Relaxed structures: HfTe3

In HfTe3, a fraction x of the Te atoms was replaced by Se. Every composition used one cell of 8 atoms with 6 of these sites, and the atoms and the lattice relaxed.

HfTe3 (P21/m), relaxed in rVV10 (our DFT code):
{"group": "P2_1/m", "cell": {"a": 6.017, "b": 3.942, "c": 10.273, "beta": 97.45}, "sites": [["Hf", "2e", 0.2131, 0.25, 0.3312], ["Te", "2e", 0.0684, 0.25, 0.8308], ["Te", "2e", 0.2628, 0.75, 0.551], ["Te", "2e", 0.416, 0.75, 0.1637]]}

HfTe3 (P21/m), relaxed in BEEF-vdW (VASP):
{"group": "P2_1/m", "cell": {"a": 6.001, "b": 3.927, "c": 10.42, "beta": 97.16}, "sites": [["Hf", "2e", 0.2147, 0.25, 0.3349], ["Te", "2e", 0.0623, 0.25, 0.825], ["Te", "2e", 0.2619, 0.75, 0.55], ["Te", "2e", 0.4177, 0.75, 0.1713]]}

HfTe3 (P21/m), relaxed in HSE06+D3(BJ) (our DFT code):
{"group": "P2_1/m", "cell": {"a": 5.732, "b": 3.861, "c": 9.832, "beta": 98.28}, "sites": [["Hf", "2e", 0.2083, 0.25, 0.3302], ["Te", "2e", 0.0807, 0.25, 0.8368], ["Te", "2e", 0.2639, 0.75, 0.5543], ["Te", "2e", 0.4054, 0.75, 0.1541]]}

HfTe3 (P21/m), relaxed in rev-vdW-DF2 (CP2K):
{"group": "P2_1/m", "cell": {"a": 5.994, "b": 3.916, "c": 10.287, "beta": 97.43}, "sites": [["Hf", "2e", 0.2132, 0.25, 0.3321], ["Te", "2e", 0.0687, 0.25, 0.8285], ["Te", "2e", 0.2627, 0.75, 0.5496], ["Te", "2e", 0.4166, 0.75, 0.1657]]}

HfTe2Se (Pm), relaxed in r2SCAN+D3(BJ) (our DFT code):
{"group": "Pm", "cell": {"a": 5.809, "b": 3.805, "c": 10.064, "beta": 98.02}, "sites": [["Hf", "1a", 0.2242, 0, 0.3466], ["Hf", "1b", 0.7732, 0.5, 0.6606], ["Se", "1b", 0.2685, 0.5, 0.5421], ["Se", "1b", 0.3975, 0.5, 0.1897], ["Te", "1a", 0.0664, 0, 0.8256], ["Te", "1a", 0.5724, 0, 0.833], ["Te", "1a", 0.7444, 0, 0.4414], ["Te", "1b", 0.9534, 0.5, 0.161]]}

HfTe2Se (Pm), relaxed in HSE06+D3(BJ) (our DFT code):
{"group": "Pm", "cell": {"a": 5.588, "b": 3.83, "c": 9.685, "beta": 97.04}, "sites": [["Hf", "1a", 0.2186, 0, 0.3405], ["Hf", "1b", 0.7775, 0.5, 0.6609], ["Se", "1b", 0.2588, 0.5, 0.5452], ["Se", "1b", 0.4061, 0.5, 0.1833], ["Te", "1a", 0.0746, 0, 0.8243], ["Te", "1a", 0.5806, 0, 0.8506], ["Te", "1a", 0.738, 0, 0.4418], ["Te", "1b", 0.9458, 0.5, 0.1534]]}

Hf2Te3Se3 (Pm), relaxed in BEEF-vdW (VASP):
{"group": "Pm", "cell": {"a": 5.706, "b": 3.819, "c": 10.305, "beta": 94.6}, "sites": [["Hf", "1a", 0.2262, 0, 0.3489], ["Hf", "1b", 0.7676, 0.5, 0.6652], ["Se", "1a", 0.5581, 0, 0.8044], ["Se", "1b", 0.2568, 0.5, 0.5434], ["Se", "1b", 0.9803, 0.5, 0.2015], ["Te", "1a", 0.0492, 0, 0.8285], ["Te", "1a", 0.7397, 0, 0.4473], ["Te", "1b", 0.4221, 0.5, 0.1609]]}

Hf2Te3Se3 (Pm), relaxed in r2SCAN+D3(BJ) (our DFT code):
{"group": "Pm", "cell": {"a": 5.596, "b": 3.789, "c": 9.946, "beta": 95.09}, "sites": [["Hf", "1a", 0.2228, 0, 0.3446], ["Hf", "1b", 0.7707, 0.5, 0.6693], ["Se", "1a", 0.5617, 0, 0.8131], ["Se", "1b", 0.2567, 0.5, 0.5454], ["Se", "1b", 0.9734, 0.5, 0.1928], ["Te", "1a", 0.0576, 0, 0.8369], ["Te", "1a", 0.7381, 0, 0.446], ["Te", "1b", 0.419, 0.5, 0.152]]}

Hf2Te3Se3 (Pm), relaxed in HSE06+D3(BJ) (our DFT code):
{"group": "Pm", "cell": {"a": 5.393, "b": 3.813, "c": 9.68, "beta": 95.02}, "sites": [["Hf", "1a", 0.2255, 0, 0.3393], ["Hf", "1b", 0.7733, 0.5, 0.6672], ["Se", "1a", 0.5542, 0, 0.8103], ["Se", "1b", 0.2582, 0.5, 0.5475], ["Se", "1b", 0.9669, 0.5, 0.1897], ["Te", "1a", 0.0473, 0, 0.8533], ["Te", "1a", 0.743, 0, 0.4474], ["Te", "1b", 0.4316, 0.5, 0.1454]]}

Hf2Te3Se3 (Pm), relaxed in rev-vdW-DF2 (CP2K):
{"group": "Pm", "cell": {"a": 5.678, "b": 3.805, "c": 9.974, "beta": 92.09}, "sites": [["Hf", "1a", 0.2387, 0, 0.3441], ["Hf", "1b", 0.7561, 0.5, 0.6692], ["Se", "1a", 0.5301, 0, 0.8107], ["Se", "1b", 0.2539, 0.5, 0.5457], ["Se", "1b", 0.999, 0.5, 0.1946], ["Te", "1a", 0.0239, 0, 0.8388], ["Te", "1a", 0.7448, 0, 0.4458], ["Te", "1b", 0.4534, 0.5, 0.1511]]}

Hf2TeSe5 (Pm), relaxed in rVV10 (our DFT code):
{"group": "Pm", "cell": {"a": 5.464, "b": 3.753, "c": 9.923, "beta": 97.08}, "sites": [["Hf", "1a", 0.2126, 0, 0.3375], ["Hf", "1b", 0.7885, 0.5, 0.6475], ["Se", "1a", 0.582, 0, 0.8036], ["Se", "1a", 0.7399, 0, 0.4474], ["Se", "1b", 0.26, 0.5, 0.5465], ["Se", "1b", 0.416, 0.5, 0.1791], ["Se", "1b", 0.9382, 0.5, 0.1807], ["Te", "1a", 0.0628, 0, 0.8576]]}

Hf2TeSe5 (Pm), relaxed in HSE06+D3(BJ) (our DFT code):
{"group": "Pm", "cell": {"a": 5.288, "b": 3.729, "c": 9.485, "beta": 96.58}, "sites": [["Hf", "1a", 0.2194, 0, 0.3426], ["Hf", "1b", 0.782, 0.5, 0.654], ["Se", "1a", 0.5726, 0, 0.81], ["Se", "1a", 0.741, 0, 0.4464], ["Se", "1b", 0.2605, 0.5, 0.5486], ["Se", "1b", 0.3991, 0.5, 0.1677], ["Se", "1b", 0.9571, 0.5, 0.1781], ["Te", "1a", 0.0683, 0, 0.8526]]}

HfSe3 (P21/m), relaxed in rVV10 (our DFT code):
{"group": "P2_1/m", "cell": {"a": 5.475, "b": 3.773, "c": 9.525, "beta": 97.21}, "sites": [["Hf", "2e", 0.2159, 0.25, 0.3412], ["Se", "2e", 0.0465, 0.25, 0.8269], ["Se", "2e", 0.2623, 0.75, 0.5534], ["Se", "2e", 0.3943, 0.75, 0.1659]]}

HfSe3 (P21/m), relaxed in HSE06+D3(BJ) (our DFT code):
{"group": "P2_1/m", "cell": {"a": 5.28, "b": 3.687, "c": 9.224, "beta": 97.54}, "sites": [["Hf", "2e", 0.2139, 0.25, 0.3396], ["Se", "2e", 0.0537, 0.25, 0.8308], ["Se", "2e", 0.2629, 0.75, 0.5544], ["Se", "2e", 0.389, 0.75, 0.16]]}

HfSe3 (P21/m), relaxed in rev-vdW-DF2 (CP2K):
{"group": "P2_1/m", "cell": {"a": 5.438, "b": 3.721, "c": 9.485, "beta": 97.25}, "sites": [["Hf", "2e", 0.2156, 0.25, 0.3419], ["Se", "2e", 0.0482, 0.25, 0.8258], ["Se", "2e", 0.2624, 0.75, 0.5542], ["Se", "2e", 0.397, 0.75, 0.1682]]}
